Relaxed structures: Mg2HgZn5S8

In Mg2HgZn5S8, every S atom was replaced by Se or Te. Each began in the structure of Mg2HgZn5S8, and the atoms and the lattice relaxed within its symmetry.

Mg2HgZn5S8 (P3m1), relaxed in SG4 (VASP):
{"group": "P3m1", "cell": {"a": 3.868, "c": 25.555}, "sites": [["Hg", "1a", 0, 0, 0.8805], ["Mg", "1c", "2/3", "1/3", 0.1321], ["Mg", "1c", "2/3", "1/3", 0.7405], ["S", "1a", 0, 0, 0.3477], ["S", "1a", 0, 0, 0.7059], ["S", "1a", 0, 0, 0.9782], ["S", "1b", "1/3", "2/3", 0.0975], ["S", "1b", "1/3", "2/3", 0.5864], ["S", "1c", "2/3", "1/3", 0.2276], ["S", "1c", "2/3", "1/3", 0.467], ["S", "1c", "2/3", "1/3", 0.8358], ["Zn", "1a", 0, 0, 0.257], ["Zn", "1a", 0, 0, 0.6152], ["Zn", "1b", "1/3", "2/3", 0.0068], ["Zn", "1b", "1/3", "2/3", 0.4957], ["Zn", "1c", "2/3", "1/3", 0.3763]]}

Mg2HgZn5S8 (P3m1), relaxed in r2SCAN+rVV10 (our DFT code):
{"group": "P3m1", "cell": {"a": 3.874, "c": 25.627}, "sites": [["Hg", "1a", 0, 0, 0.8807], ["Mg", "1c", "2/3", "1/3", 0.132], ["Mg", "1c", "2/3", "1/3", 0.7403], ["S", "1a", 0, 0, 0.3476], ["S", "1a", 0, 0, 0.7061], ["S", "1a", 0, 0, 0.9784], ["S", "1b", "1/3", "2/3", 0.0977], ["S", "1b", "1/3", "2/3", 0.5865], ["S", "1c", "2/3", "1/3", 0.2272], ["S", "1c", "2/3", "1/3", 0.4671], ["S", "1c", "2/3", "1/3", 0.8353], ["Zn", "1a", 0, 0, 0.2569], ["Zn", "1a", 0, 0, 0.6155], ["Zn", "1b", "1/3", "2/3", 0.0069], ["Zn", "1b", "1/3", "2/3", 0.4959], ["Zn", "1c", "2/3", "1/3", 0.3764]]}

Mg2HgZn5S8 (P3m1), relaxed in HISS (our DFT code):
{"group": "P3m1", "cell": {"a": 3.889, "c": 25.621}, "sites": [["Hg", "1a", 0, 0, 0.8796], ["Mg", "1c", "2/3", "1/3", 0.1311], ["Mg", "1c", "2/3", "1/3", 0.7412], ["S", "1a", 0, 0, 0.3473], ["S", "1a", 0, 0, 0.7074], ["S", "1a", 0, 0, 0.9773], ["S", "1b", "1/3", "2/3", 0.0973], ["S", "1b", "1/3", "2/3", 0.5873], ["S", "1c", "2/3", "1/3", 0.2265], ["S", "1c", "2/3", "1/3", 0.4673], ["S", "1c", "2/3", "1/3", 0.8365], ["Zn", "1a", 0, 0, 0.2563], ["Zn", "1a", 0, 0, 0.6164], ["Zn", "1b", "1/3", "2/3", 0.0062], ["Zn", "1b", "1/3", "2/3", 0.4963], ["Zn", "1c", "2/3", "1/3", 0.3763]]}

Mg2HgZn5S8 (P3m1), relaxed in PBEsol+D3(BJ) (SIESTA):
{"group": "P3m1", "cell": {"a": 3.855, "c": 25.53}, "sites": [["Hg", "1a", 0, 0, 0.8804], ["Mg", "1c", "2/3", "1/3", 0.1322], ["Mg", "1c", "2/3", "1/3", 0.7407], ["S", "1a", 0, 0, 0.348], ["S", "1a", 0, 0, 0.7058], ["S", "1a", 0, 0, 0.9778], ["S", "1b", "1/3", "2/3", 0.0973], ["S", "1b", "1/3", "2/3", 0.5864], ["S", "1c", "2/3", "1/3", 0.2276], ["S", "1c", "2/3", "1/3", 0.4672], ["S", "1c", "2/3", "1/3", 0.8359], ["Zn", "1a", 0, 0, 0.2574], ["Zn", "1a", 0, 0, 0.615], ["Zn", "1b", "1/3", "2/3", 0.0065], ["Zn", "1b", "1/3", "2/3", 0.4957], ["Zn", "1c", "2/3", "1/3", 0.3765]]}

Mg2HgZn5Se8 (P3m1), relaxed in PBEsol (our DFT code):
{"group": "P3m1", "cell": {"a": 4.066, "c": 26.849}, "sites": [["Hg", "1a", 0, 0, 0.8799], ["Mg", "1c", "2/3", "1/3", 0.1315], ["Mg", "1c", "2/3", "1/3", 0.7414], ["Se", "1a", 0, 0, 0.3478], ["Se", "1a", 0, 0, 0.7064], ["Se", "1a", 0, 0, 0.9772], ["Se", "1b", "1/3", "2/3", 0.0965], ["Se", "1b", "1/3", "2/3", 0.5869], ["Se", "1c", "2/3", "1/3", 0.2274], ["Se", "1c", "2/3", "1/3", 0.4674], ["Se", "1c", "2/3", "1/3", 0.8372], ["Zn", "1a", 0, 0, 0.2569], ["Zn", "1a", 0, 0, 0.6157], ["Zn", "1b", "1/3", "2/3", 0.0056], ["Zn", "1b", "1/3", "2/3", 0.4961], ["Zn", "1c", "2/3", "1/3", 0.3765]]}

Mg2HgZn5Se8 (P3m1), relaxed in r2SCAN (our DFT code):
{"group": "P3m1", "cell": {"a": 4.087, "c": 26.968}, "sites": [["Hg", "1a", 0, 0, 0.8799], ["Mg", "1c", "2/3", "1/3", 0.1313], ["Mg", "1c", "2/3", "1/3", 0.7411], ["Se", "1a", 0, 0, 0.3475], ["Se", "1a", 0, 0, 0.707], ["Se", "1a", 0, 0, 0.9775], ["Se", "1b", "1/3", "2/3", 0.0971], ["Se", "1b", "1/3", "2/3", 0.5871], ["Se", "1c", "2/3", "1/3", 0.2268], ["Se", "1c", "2/3", "1/3", 0.4673], ["Se", "1c", "2/3", "1/3", 0.8365], ["Zn", "1a", 0, 0, 0.2565], ["Zn", "1a", 0, 0, 0.6161], ["Zn", "1b", "1/3", "2/3", 0.0061], ["Zn", "1b", "1/3", "2/3", 0.4962], ["Zn", "1c", "2/3", "1/3", 0.3764]]}

Mg2HgZn5Se8 (P3m1), relaxed in SG4 (VASP):
{"group": "P3m1", "cell": {"a": 4.066, "c": 26.847}, "sites": [["Hg", "1a", 0, 0, 0.88], ["Mg", "1c", "2/3", "1/3", 0.1316], ["Mg", "1c", "2/3", "1/3", 0.7414], ["Se", "1a", 0, 0, 0.3477], ["Se", "1a", 0, 0, 0.7065], ["Se", "1a", 0, 0, 0.9774], ["Se", "1b", "1/3", "2/3", 0.0968], ["Se", "1b", "1/3", "2/3", 0.5869], ["Se", "1c", "2/3", "1/3", 0.2273], ["Se", "1c", "2/3", "1/3", 0.4673], ["Se", "1c", "2/3", "1/3", 0.837], ["Zn", "1a", 0, 0, 0.2567], ["Zn", "1a", 0, 0, 0.6157], ["Zn", "1b", "1/3", "2/3", 0.0058], ["Zn", "1b", "1/3", "2/3", 0.4959], ["Zn", "1c", "2/3", "1/3", 0.3764]]}

Mg2HgZn5Se8 (P3m1), relaxed in r2SCAN+rVV10 (our DFT code):
{"group": "P3m1", "cell": {"a": 4.067, "c": 26.872}, "sites": [["Hg", "1a", 0, 0, 0.8801], ["Mg", "1c", "2/3", "1/3", 0.1314], ["Mg", "1c", "2/3", "1/3", 0.7411], ["Se", "1a", 0, 0, 0.3476], ["Se", "1a", 0, 0, 0.7067], ["Se", "1a", 0, 0, 0.9775], ["Se", "1b", "1/3", "2/3", 0.097], ["Se", "1b", "1/3", "2/3", 0.587], ["Se", "1c", "2/3", "1/3", 0.2269], ["Se", "1c", "2/3", "1/3", 0.4673], ["Se", "1c", "2/3", "1/3", 0.8364], ["Zn", "1a", 0, 0, 0.2567], ["Zn", "1a", 0, 0, 0.6159], ["Zn", "1b", "1/3", "2/3", 0.006], ["Zn", "1b", "1/3", "2/3", 0.4961], ["Zn", "1c", "2/3", "1/3", 0.3765]]}

Mg2HgZn5Se8 (P3m1), relaxed in HISS (our DFT code):
{"group": "P3m1", "cell": {"a": 4.083, "c": 26.892}, "sites": [["Hg", "1a", 0, 0, 0.8792], ["Mg", "1c", "2/3", "1/3", 0.1307], ["Mg", "1c", "2/3", "1/3", 0.7419], ["Se", "1a", 0, 0, 0.3474], ["Se", "1a", 0, 0, 0.7078], ["Se", "1a", 0, 0, 0.9765], ["Se", "1b", "1/3", "2/3", 0.0965], ["Se", "1b", "1/3", "2/3", 0.5877], ["Se", "1c", "2/3", "1/3", 0.2264], ["Se", "1c", "2/3", "1/3", 0.4675], ["Se", "1c", "2/3", "1/3", 0.8376], ["Zn", "1a", 0, 0, 0.2562], ["Zn", "1a", 0, 0, 0.6167], ["Zn", "1b", "1/3", "2/3", 0.0053], ["Zn", "1b", "1/3", "2/3", 0.4965], ["Zn", "1c", "2/3", "1/3", 0.3764]]}

Mg2HgZn5Se8 (P3m1), relaxed in PBEsol+D3(BJ) (SIESTA):
{"group": "P3m1", "cell": {"a": 4.061, "c": 26.743}, "sites": [["Hg", "1a", 0, 0, 0.8795], ["Mg", "1c", "2/3", "1/3", 0.1315], ["Mg", "1c", "2/3", "1/3", 0.7413], ["Se", "1a", 0, 0, 0.3479], ["Se", "1a", 0, 0, 0.7069], ["Se", "1a", 0, 0, 0.9771], ["Se", "1b", "1/3", "2/3", 0.097], ["Se", "1b", "1/3", "2/3", 0.5872], ["Se", "1c", "2/3", "1/3", 0.2272], ["Se", "1c", "2/3", "1/3", 0.4676], ["Se", "1c", "2/3", "1/3", 0.8369], ["Zn", "1a", 0, 0, 0.2566], ["Zn", "1a", 0, 0, 0.6156], ["Zn", "1b", "1/3", "2/3", 0.0057], ["Zn", "1b", "1/3", "2/3", 0.4959], ["Zn", "1c", "2/3", "1/3", 0.3763]]}

Mg2HgZn5Te8 (P3m1), relaxed in PBEsol (our DFT code):
{"group": "P3m1", "cell": {"a": 4.377, "c": 28.927}, "sites": [["Hg", "1a", 0, 0, 0.8793], ["Mg", "1c", "2/3", "1/3", 0.1312], ["Mg", "1c", "2/3", "1/3", 0.7432], ["Te", "1a", 0, 0, 0.3481], ["Te", "1a", 0, 0, 0.7068], ["Te", "1a", 0, 0, 0.9753], ["Te", "1b", "1/3", "2/3", 0.0946], ["Te", "1b", "1/3", "2/3", 0.5873], ["Te", "1c", "2/3", "1/3", 0.2276], ["Te", "1c", "2/3", "1/3", 0.4677], ["Te", "1c", "2/3", "1/3", 0.8396], ["Zn", "1a", 0, 0, 0.257], ["Zn", "1a", 0, 0, 0.6159], ["Zn", "1b", "1/3", "2/3", 0.0036], ["Zn", "1b", "1/3", "2/3", 0.4964], ["Zn", "1c", "2/3", "1/3", 0.3769]]}

Mg2HgZn5Te8 (P3m1), relaxed in r2SCAN (our DFT code):
{"group": "P3m1", "cell": {"a": 4.411, "c": 29.108}, "sites": [["Hg", "1a", 0, 0, 0.8792], ["Mg", "1c", "2/3", "1/3", 0.1307], ["Mg", "1c", "2/3", "1/3", 0.743], ["Te", "1a", 0, 0, 0.3478], ["Te", "1a", 0, 0, 0.7075], ["Te", "1a", 0, 0, 0.9755], ["Te", "1b", "1/3", "2/3", 0.0951], ["Te", "1b", "1/3", "2/3", 0.5876], ["Te", "1c", "2/3", "1/3", 0.2269], ["Te", "1c", "2/3", "1/3", 0.4677], ["Te", "1c", "2/3", "1/3", 0.8391], ["Zn", "1a", 0, 0, 0.2566], ["Zn", "1a", 0, 0, 0.6164], ["Zn", "1b", "1/3", "2/3", 0.0039], ["Zn", "1b", "1/3", "2/3", 0.4966], ["Zn", "1c", "2/3", "1/3", 0.3768]]}

Mg2HgZn5Te8 (P3m1), relaxed in SG4 (VASP):
{"group": "P3m1", "cell": {"a": 4.374, "c": 28.913}, "sites": [["Hg", "1a", 0, 0, 0.8794], ["Mg", "1c", "2/3", "1/3", 0.1315], ["Mg", "1c", "2/3", "1/3", 0.7431], ["Te", "1a", 0, 0, 0.3481], ["Te", "1a", 0, 0, 0.7066], ["Te", "1a", 0, 0, 0.9755], ["Te", "1b", "1/3", "2/3", 0.0949], ["Te", "1b", "1/3", "2/3", 0.5871], ["Te", "1c", "2/3", "1/3", 0.2278], ["Te", "1c", "2/3", "1/3", 0.4676], ["Te", "1c", "2/3", "1/3", 0.8394], ["Zn", "1a", 0, 0, 0.257], ["Zn", "1a", 0, 0, 0.6156], ["Zn", "1b", "1/3", "2/3", 0.0039], ["Zn", "1b", "1/3", "2/3", 0.4962], ["Zn", "1c", "2/3", "1/3", 0.3767]]}

Mg2HgZn5Te8 (P3m1), relaxed in r2SCAN+rVV10 (our DFT code):
{"group": "P3m1", "cell": {"a": 4.385, "c": 28.98}, "sites": [["Hg", "1a", 0, 0, 0.8794], ["Mg", "1c", "2/3", "1/3", 0.1309], ["Mg", "1c", "2/3", "1/3", 0.743], ["Te", "1a", 0, 0, 0.3479], ["Te", "1a", 0, 0, 0.7072], ["Te", "1a", 0, 0, 0.9755], ["Te", "1b", "1/3", "2/3", 0.095], ["Te", "1b", "1/3", "2/3", 0.5874], ["Te", "1c", "2/3", "1/3", 0.2271], ["Te", "1c", "2/3", "1/3", 0.4677], ["Te", "1c", "2/3", "1/3", 0.8391], ["Zn", "1a", 0, 0, 0.2567], ["Zn", "1a", 0, 0, 0.6162], ["Zn", "1b", "1/3", "2/3", 0.0039], ["Zn", "1b", "1/3", "2/3", 0.4965], ["Zn", "1c", "2/3", "1/3", 0.3769]]}

Mg2HgZn5Te8 (P3m1), relaxed in HISS (our DFT code):
{"group": "P3m1", "cell": {"a": 4.403, "c": 29.024}, "sites": [["Hg", "1a", 0, 0, 0.8787], ["Mg", "1c", "2/3", "1/3", 0.1302], ["Mg", "1c", "2/3", "1/3", 0.7437], ["Te", "1a", 0, 0, 0.3476], ["Te", "1a", 0, 0, 0.7082], ["Te", "1a", 0, 0, 0.9747], ["Te", "1b", "1/3", "2/3", 0.0947], ["Te", "1b", "1/3", "2/3", 0.5881], ["Te", "1c", "2/3", "1/3", 0.2265], ["Te", "1c", "2/3", "1/3", 0.4679], ["Te", "1c", "2/3", "1/3", 0.84], ["Zn", "1a", 0, 0, 0.2562], ["Zn", "1a", 0, 0, 0.617], ["Zn", "1b", "1/3", "2/3", 0.0033], ["Zn", "1b", "1/3", "2/3", 0.4969], ["Zn", "1c", "2/3", "1/3", 0.3767]]}

Mg2HgZn5Te8 (P3m1), relaxed in PBEsol+D3(BJ) (SIESTA):
{"group": "P3m1", "cell": {"a": 4.367, "c": 28.749}, "sites": [["Hg", "1a", 0, 0, 0.8787], ["Mg", "1c", "2/3", "1/3", 0.1312], ["Mg", "1c", "2/3", "1/3", 0.7434], ["Te", "1a", 0, 0, 0.3477], ["Te", "1a", 0, 0, 0.7077], ["Te", "1a", 0, 0, 0.9751], ["Te", "1b", "1/3", "2/3", 0.0953], ["Te", "1b", "1/3", "2/3", 0.5877], ["Te", "1c", "2/3", "1/3", 0.2273], ["Te", "1c", "2/3", "1/3", 0.4677], ["Te", "1c", "2/3", "1/3", 0.8395], ["Zn", "1a", 0, 0, 0.256], ["Zn", "1a", 0, 0, 0.6164], ["Zn", "1b", "1/3", "2/3", 0.004], ["Zn", "1b", "1/3", "2/3", 0.4963], ["Zn", "1c", "2/3", "1/3", 0.3763]]}

Mg2HgZn5Se8 (P3m1), held on the lattice of Mg2HgZn5S8, relaxed in HSE06 (our DFT code):
{"group": "P3m1", "cell": {"a": 3.913, "c": 25.748}, "sites": [["Hg", "1a", 0, 0, 0.8807], ["Mg", "1c", "2/3", "1/3", 0.1316], ["Mg", "1c", "2/3", "1/3", 0.7413], ["Se", "1a", 0, 0, 0.3473], ["Se", "1a", 0, 0, 0.7075], ["Se", "1a", 0, 0, 0.978], ["Se", "1b", "1/3", "2/3", 0.0977], ["Se", "1b", "1/3", "2/3", 0.5875], ["Se", "1c", "2/3", "1/3", 0.2263], ["Se", "1c", "2/3", "1/3", 0.4674], ["Se", "1c", "2/3", "1/3", 0.8358], ["Zn", "1a", 0, 0, 0.2556], ["Zn", "1a", 0, 0, 0.616], ["Zn", "1b", "1/3", "2/3", 0.0061], ["Zn", "1b", "1/3", "2/3", 0.4959], ["Zn", "1c", "2/3", "1/3", 0.3758]]}

Mg2HgZn5Se8 (P3m1), held on the lattice of Mg2HgZn5S8, relaxed in PBEsol (our DFT code):
{"group": "P3m1", "cell": {"a": 3.869, "c": 25.57}, "sites": [["Hg", "1a", 0, 0, 0.8816], ["Mg", "1c", "2/3", "1/3", 0.1327], ["Mg", "1c", "2/3", "1/3", 0.7408], ["Se", "1a", 0, 0, 0.3478], ["Se", "1a", 0, 0, 0.7058], ["Se", "1a", 0, 0, 0.9787], ["Se", "1b", "1/3", "2/3", 0.0975], ["Se", "1b", "1/3", "2/3", 0.5865], ["Se", "1c", "2/3", "1/3", 0.2275], ["Se", "1c", "2/3", "1/3", 0.4672], ["Se", "1c", "2/3", "1/3", 0.8354], ["Zn", "1a", 0, 0, 0.2564], ["Zn", "1a", 0, 0, 0.6147], ["Zn", "1b", "1/3", "2/3", 0.0063], ["Zn", "1b", "1/3", "2/3", 0.4953], ["Zn", "1c", "2/3", "1/3", 0.3761]]}

Mg2HgZn5Se8 (P3m1), held on the lattice of Mg2HgZn5S8, relaxed in r2SCAN (our DFT code):
{"group": "P3m1", "cell": {"a": 3.891, "c": 25.702}, "sites": [["Hg", "1a", 0, 0, 0.8815], ["Mg", "1c", "2/3", "1/3", 0.1323], ["Mg", "1c", "2/3", "1/3", 0.7406], ["Se", "1a", 0, 0, 0.3475], ["Se", "1a", 0, 0, 0.7063], ["Se", "1a", 0, 0, 0.9788], ["Se", "1b", "1/3", "2/3", 0.0979], ["Se", "1b", "1/3", "2/3", 0.5868], ["Se", "1c", "2/3", "1/3", 0.2269], ["Se", "1c", "2/3", "1/3", 0.4672], ["Se", "1c", "2/3", "1/3", 0.8349], ["Zn", "1a", 0, 0, 0.2562], ["Zn", "1a", 0, 0, 0.6152], ["Zn", "1b", "1/3", "2/3", 0.0066], ["Zn", "1b", "1/3", "2/3", 0.4956], ["Zn", "1c", "2/3", "1/3", 0.376]]}

Mg2HgZn5Se8 (P3m1), held on the lattice of Mg2HgZn5S8, relaxed in SG4 (VASP):
{"group": "P3m1", "cell": {"a": 3.868, "c": 25.556}, "sites": [["Hg", "1a", 0, 0, 0.8817], ["Mg", "1c", "2/3", "1/3", 0.1328], ["Mg", "1c", "2/3", "1/3", 0.7407], ["Se", "1a", 0, 0, 0.3478], ["Se", "1a", 0, 0, 0.7057], ["Se", "1a", 0, 0, 0.9789], ["Se", "1b", "1/3", "2/3", 0.0978], ["Se", "1b", "1/3", "2/3", 0.5865], ["Se", "1c", "2/3", "1/3", 0.2276], ["Se", "1c", "2/3", "1/3", 0.4672], ["Se", "1c", "2/3", "1/3", 0.8351], ["Zn", "1a", 0, 0, 0.2564], ["Zn", "1a", 0, 0, 0.6146], ["Zn", "1b", "1/3", "2/3", 0.0065], ["Zn", "1b", "1/3", "2/3", 0.4952], ["Zn", "1c", "2/3", "1/3", 0.376]]}

Mg2HgZn5Se8 (P3m1), held on the lattice of Mg2HgZn5S8, relaxed in r2SCAN+rVV10 (our DFT code):
{"group": "P3m1", "cell": {"a": 3.874, "c": 25.626}, "sites": [["Hg", "1a", 0, 0, 0.8817], ["Mg", "1c", "2/3", "1/3", 0.1325], ["Mg", "1c", "2/3", "1/3", 0.7406], ["Se", "1a", 0, 0, 0.3476], ["Se", "1a", 0, 0, 0.7061], ["Se", "1a", 0, 0, 0.9788], ["Se", "1b", "1/3", "2/3", 0.0979], ["Se", "1b", "1/3", "2/3", 0.5866], ["Se", "1c", "2/3", "1/3", 0.227], ["Se", "1c", "2/3", "1/3", 0.4672], ["Se", "1c", "2/3", "1/3", 0.8349], ["Zn", "1a", 0, 0, 0.2563], ["Zn", "1a", 0, 0, 0.615], ["Zn", "1b", "1/3", "2/3", 0.0066], ["Zn", "1b", "1/3", "2/3", 0.4955], ["Zn", "1c", "2/3", "1/3", 0.3761]]}

Mg2HgZn5Se8 (P3m1), held on the lattice of Mg2HgZn5S8, relaxed in HISS (our DFT code):
{"group": "P3m1", "cell": {"a": 3.889, "c": 25.621}, "sites": [["Hg", "1a", 0, 0, 0.8808], ["Mg", "1c", "2/3", "1/3", 0.1317], ["Mg", "1c", "2/3", "1/3", 0.7413], ["Se", "1a", 0, 0, 0.3474], ["Se", "1a", 0, 0, 0.7073], ["Se", "1a", 0, 0, 0.978], ["Se", "1b", "1/3", "2/3", 0.0976], ["Se", "1b", "1/3", "2/3", 0.5873], ["Se", "1c", "2/3", "1/3", 0.2265], ["Se", "1c", "2/3", "1/3", 0.4674], ["Se", "1c", "2/3", "1/3", 0.8359], ["Zn", "1a", 0, 0, 0.2557], ["Zn", "1a", 0, 0, 0.6158], ["Zn", "1b", "1/3", "2/3", 0.006], ["Zn", "1b", "1/3", "2/3", 0.4958], ["Zn", "1c", "2/3", "1/3", 0.3759]]}

Mg2HgZn5Se8 (P3m1), held on the lattice of Mg2HgZn5S8, relaxed in PBEsol+D3(BJ) (SIESTA):
{"group": "P3m1", "cell": {"a": 3.855, "c": 25.529}, "sites": [["Hg", "1a", 0, 0, 0.8813], ["Mg", "1c", "2/3", "1/3", 0.1329], ["Mg", "1c", "2/3", "1/3", 0.7405], ["Se", "1a", 0, 0, 0.348], ["Se", "1a", 0, 0, 0.7058], ["Se", "1a", 0, 0, 0.9786], ["Se", "1b", "1/3", "2/3", 0.0982], ["Se", "1b", "1/3", "2/3", 0.5865], ["Se", "1c", "2/3", "1/3", 0.2272], ["Se", "1c", "2/3", "1/3", 0.4673], ["Se", "1c", "2/3", "1/3", 0.8346], ["Zn", "1a", 0, 0, 0.2568], ["Zn", "1a", 0, 0, 0.6145], ["Zn", "1b", "1/3", "2/3", 0.0069], ["Zn", "1b", "1/3", "2/3", 0.4953], ["Zn", "1c", "2/3", "1/3", 0.3762]]}
